Crystal record: Y6Zn5Sn (Immm)

The starting structure is a calculated one from the Alexandria database (agm006077507).

We optimised the atoms and lattice with plane-wave r2SCAN in our DFT code, keeping the symmetry. For comparison we relaxed it with PBEsol (our DFT code), the machine-learned potential SevenNet-l3i5 and the hybrid HSE06 (our DFT code).

Computing times, on virtual CPUs of a shared AMD EPYC server
Method | k-points | One run
r2SCAN (our DFT code) | 7×7×7 | 65 s on 2 CPUs
r2SCAN (VASP) | 7×7×7 | not given
PBEsol (our DFT code) | 7×7×7 | 73 s on 1 CPU
SCAN+rVV10 (VASP) | 7×7×7 | not given
r2SCAN+D3(BJ) (our DFT code) | 7×7×7 | 66 s on 1 CPU
HSE06 (our DFT code) | 7×7×7 | 68 s on 16 CPUs
SevenNet-l3i5 | n/a | under 1 s on 1 CPU
One run is the wall time to compute the 12-atom cell from scratch, at fixed geometry with those k-points, plus any analysis of its bands, orbitals and charges, which differs between methods.

HSE06 tends to make a metal's bands too wide and its moments too large, so a GGA is often nearer to measurement. The density of states is a broadened average over interpolated bands, and can be 20% or more from the value at the Fermi level itself. The k-mesh alone can make changes of about 3% in the density of states, so its trend here is hardly resolved.

{"space_group": "Immm (No. 71)", "abc_angstrom": [5.087, 7.195, 15.299], "angles": [90, 90, 90], "sites": [["Zn", "2b", 0.5, 0, 0], ["Zn", "4i", 0, 0, 0.168], ["Zn", "4j", 0, 0.5, 0.1711], ["Y", "4g", 0, 0.2399, 0], ["Y", "8l", 0, 0.2549, 0.3297], ["Sn", "2c", 0, 0, 0.5]]}

Property | r2SCAN | PBEsol | SevenNet-l3i5 | HSE06
Formation energy (eV/atom) | −0.475 | −0.437 | −0.449 | −0.480
Bulk modulus (GPa) | n/a | 68 | 61 | n/a
Density of states within 0.4 eV of E_F (states/eV per atom) | 0.66 | 0.77 | n/a | 0.55
Shear modulus (GPa) | n/a | 36 | 22 | n/a

At 0 K, PBEsol finds no imaginary vibration at the zone centre.